CaGa2O4 (Cmcm)

This crystal was built from CaIn2O4 (Cmcm; itself a constructed crystal) by replacing In by Ga.

Method
Our DFT code relaxed the cell in r2SCAN, with our DFT code's soft PAW datasets, plane waves to 500 eV, Gaussian smearing of 0.02 eV. That geometry also served for the hybrid HSE06 (our DFT code). A copy was also relaxed with PBEsol (our DFT code).

Computing times, on virtual CPUs of a shared AMD EPYC server
Method | k-points | One run
r2SCAN (our DFT code) | 8×8×3 | 56 s on 1 CPU
PBEsol (our DFT code) | 8×8×3 | 41 s on 1 CPU
r2SCAN+D3(BJ)-ATM (our DFT code) | 8×8×3 | 31 s on 1 CPU
TASK (VASP) | 8×8×3 | not given
HSE06 (our DFT code) | 5×5×2 | 72 s on 1 CPU
DSH (our DFT code) | 5×5×2 | 2 min on 1 CPU
HSE06+BSE (VASP) | 8×8×2 | not given
One run is the wall time to compute the 14-atom cell from scratch, at fixed geometry with those k-points, plus any analysis of its bands, orbitals and charges, which differs between methods. One run of DSH (our DFT code) leaves out the run for its permittivity. The time of a method with +BSE in its name includes its semilocal bands and screening, but not the run whose gap it borrows.

Properties
Band gap (eV): r2SCAN gives 3.32, HSE06 gives 4.36, PBEsol gives 2.57
Formation energy (eV/atom): r2SCAN gives −2.406, PBEsol gives −2.258
Volume per atom (Å³): r2SCAN gives 10.35, PBEsol gives 10.35
Bulk modulus (GPa): PBEsol gives 176
Harmonic-mean electron mass (m_e): r2SCAN gives 0.286, PBEsol gives 0.263
Harmonic-mean hole mass (m_e): r2SCAN gives 1.22, PBEsol gives 1.12

In r2SCAN the gap is direct; the valence edge is mainly O p; the conduction edge is mainly Ga s and O s. The hybrid DSH in our DFT code disagrees on the band gap, giving 5.63 eV. Excitons were added by the Bethe-Salpeter equation (HSE06+BSE, in VASP), on r2SCAN bands moved rigidly to the gap of HSE06. The equation's k-mesh and limited bands can put its refractive index 5% off, or 10% near the absorption edge. HSE06's gap is often 1 to 3 eV too narrow in a wide-gap crystal, and about 1 eV in a thin film, which puts the excitons too low by as much, and an index up to 15% too high. In HSE06+BSE, the mean refractive index at 589 nm is 2.04.

Experiment
A sample of this composition has been made, with a cell that fits Pnma (Lazić et al., 2005).

Stability
At 0 K, r2SCAN finds it unstable, with imaginary vibration at the zone centre (down to 39i cm⁻¹), though PBEsol finds no imaginary vibration at the zone centre.

Structure
Orthorhombic, Cmcm (No. 63), with a = 3.017 Å, b = 9.825 Å, c = 9.779 Å
O 4a (0, 0, 0), 4c (0, 0.564, 1/4), 8f (0, 0.270, 0.106)
Ca 4c (0, 0.108, 3/4)
Ga 8f (0, 0.638, 0.071)

Ca has 8 O at 2.26 to 2.66 Å; Ga has 6 O at 1.89 to 2.15 Å.